Relaxed structures: NbMo2O6

In NbMo2O6, every Mo atom was replaced by Ti, V, Hf or W. Each began in the structure of NbMo2O6, and the atoms and the lattice relaxed within its symmetry.

NbTi2O6 (P42/mnm), relaxed in PBEsol (VASP):
{"group": "P4_2/mnm", "cell": {"a": 4.674, "c": 8.914}, "sites": [["Nb", "2a", 0, 0, 0], ["O", "4f", 0.1957, 0.8043, 0.5], ["O", "8j", 0.1982, 0.8018, 0.1681], ["Ti", "4e", 0, 0, 0.3339]]}

NbV2O6 (P42/mnm), spin-polarized, unstable to distortion according to a learned potential, relaxed in PBEsol (VASP):
{"group": "P4_2/mnm", "cell": {"a": 4.623, "c": 8.746}, "sites": [["Nb", "2a", 0, 0, 0], ["O", "4f", 0.1951, 0.8049, 0.5], ["O", "8j", 0.2026, 0.7974, 0.1701], ["V", "4e", 0, 0, 0.3331]]}

NbHf2O6 (P42/mnm), relaxed in PBEsol (VASP):
{"group": "P4_2/mnm", "cell": {"a": 4.808, "c": 9.457}, "sites": [["Hf", "4e", 0, 0, 0.332], ["Nb", "2a", 0, 0, 0], ["O", "4f", 0.2003, 0.7997, 0.5], ["O", "8j", 0.1958, 0.8042, 0.1645]]}

NbW2O6 (P42/mnm), relaxed in PBEsol (VASP):
{"group": "P4_2/mnm", "cell": {"a": 4.953, "c": 8.231}, "sites": [["Nb", "2a", 0, 0, 0], ["O", "4f", 0.2149, 0.7851, 0.5], ["O", "8j", 0.2177, 0.7823, 0.171], ["W", "4e", 0, 0, 0.3352]]}

NbV2O6 (P42/mnm), held on the lattice of NbMo2O6, spin-polarized, relaxed in r2SCAN (VASP):
{"group": "P4_2/mnm", "cell": {"a": 4.902, "c": 8.539}, "sites": [["Nb", "2a", 0, 0, 0], ["O", "4f", 0.1982, 0.8018, 0.5], ["O", "8j", 0.1958, 0.8042, 0.1677], ["V", "4e", 0, 0, 0.3399]]}

NbV2O6 (P42/mnm), held on the lattice of NbMo2O6, spin-polarized, relaxed in PBEsol (VASP):
{"group": "P4_2/mnm", "cell": {"a": 4.895, "c": 8.407}, "sites": [["Nb", "2a", 0, 0, 0], ["O", "4f", 0.1965, 0.8035, 0.5], ["O", "8j", 0.1988, 0.8012, 0.1692], ["V", "4e", 0, 0, 0.3379]]}
